Computed properties of Ti2Mo8AlNi (P-1)

Ti2Mo8AlNi was built from WMo4Al (C2/m) by replacing 50% of the Al by Ni in an ordered pattern, then replacing W by Ti.

Method
The geometry is from r2SCAN (500 eV cutoff) under symmetry constraints. Single-point runs followed with the hybrid HISS+SOC. Values from the hybrid HSE06 and PBEsol follow a separate relaxation.

Computing times, on virtual CPUs of a shared AMD EPYC server
Method | k-points | One run
r2SCAN | 7×6×5 | 2.8 min on 1 CPU
PBEsol | 7×6×5 | 98 s on 1 CPU
r2SCAN+rVV10 | 7×6×5 | 75 s on 2 CPUs
HSE06 | 7×6×5 | 2 min on 8 CPUs
HISS+SOC | 7×6×5 | 16 min on 16 CPUs
One run is the wall time to compute the 12-atom cell from scratch, at fixed geometry with those k-points, plus any analysis of its bands, orbitals and charges, which differs between methods.

The properties listed below are for a state with no moment on Ni. HSE06 tends to make a metal's bands too wide and its moments too large, so a GGA is often nearer to measurement. HISS+SOC tends to make a metal's bands too wide and its moments too large, so a GGA is often nearer to measurement. HISS is a doubly range-separated hybrid on PBE, with exact exchange only at middle range. The density of states is a broadened average over interpolated bands, and can be 20% or more from the value at the Fermi level itself.

Properties
Formation energy (eV/atom): r2SCAN gives −0.032, HSE06 gives 0.007, PBEsol gives −0.043
Volume per atom (Å³): r2SCAN gives 15.24, HSE06 gives 15.09, PBEsol gives 14.92
Bulk modulus (GPa): PBEsol gives 213
Density of states within 0.4 eV of E_F (states/eV per atom): r2SCAN gives 0.92, HSE06 gives 0.68, PBEsol gives 0.97, HISS+SOC gives 0.65
Shear modulus (GPa): PBEsol gives 77
Debye temperature from elasticity (K): PBEsol gives 401

It has no band gap in r2SCAN, and the states at the Fermi level are mainly Mo d. It has none in HSE06 or HISS+SOC either.

Stability
At 0 K, PBEsol finds no imaginary vibration at the zone centre.

Structure
The crystal is triclinic (P-1). Its primitive cell in fractional coordinates:
a, b, c = 5.053, 6.372, 6.846 Å; α, β, γ = 103.6°, 70.6°, 71.81°
Ni 0.5 0.75 0.5
Al 0.5 0.25 0.5
Mo 0.0183 0.8249 0.3348
Mo 0.0246 0.3301 0.3341
Mo 0.9754 0.1699 0.6659
Mo 0.9817 0.6751 0.6652
Mo 0.5034 0.0784 0.8282
Mo 0.5023 0.5852 0.8311
Mo 0.4977 0.9148 0.1689
Mo 0.4966 0.4216 0.1718
Ti 0.994 0.0006 0.0049
Ti 0.006 0.4994 0.9951